Orthorhombic ScZr3Si4 from first principles

The starting structure is that of ZrSi (Cmcm), with 1/4 of the Zr replaced by Sc in one ordered arrangement.

Quantum ESPRESSO relaxed the cell in PBE, with PseudoDojo 0.4.1 norm-conserving PBE pseudopotentials, cutoffs of 70 Ry for the orbitals and 280 Ry for the density, and Gaussian smearing of 0.1 eV. A copy was also relaxed with the machine-learned potential PET-MAD-S 1.6.

Computing times, on virtual CPUs of a shared server
Method | k-points | One run
PBE (Quantum ESPRESSO) | 10×10×10 | 4.2 min on 16 CPUs
PET-MAD-S 1.6 | n/a | under 1 s on 1 CPU
One run is the wall time to compute the 8-atom cell from scratch, at fixed geometry with those k-points, plus any analysis of its bands, orbitals and charges, which differs between methods.

The density of states is a broadened average over interpolated bands, and can be 20% or more from the value at the Fermi level itself.

Property | PBE | PET-MAD-S 1.6
Formation energy (eV/atom) | −0.916 | −0.961
Volume per atom (Å³) | 17.77 | 17.76
Bulk modulus (GPa) | n/a | 122
Density of states at E_F (states/eV per atom) | 0.45 | n/a

It has no band gap in PBE, and the states at the Fermi level are mainly Zr d and Sc d.

At 0 K, PET-MAD-S 1.6 finds no imaginary vibration in a supercell of 64 atoms.

data_ScZr3Si4
_symmetry_space_group_name_H-M 'Imm2'
_symmetry_Int_Tables_number 44
_cell_length_a 3.804
_cell_length_b 7.501
_cell_length_c 9.964
_cell_angle_alpha 90
_cell_angle_beta 90
_cell_angle_gamma 90
loop_
_atom_site_label
_atom_site_fract_x
_atom_site_fract_y
_atom_site_fract_z
Si1 0 0.2512 0.0793
Si2 0.5 0 0.4196
Si3 0 0 0.921
Sc1 0 0 0.6454
Zr1 0 0.2497 0.3562
Zr2 0.5 0 0.1432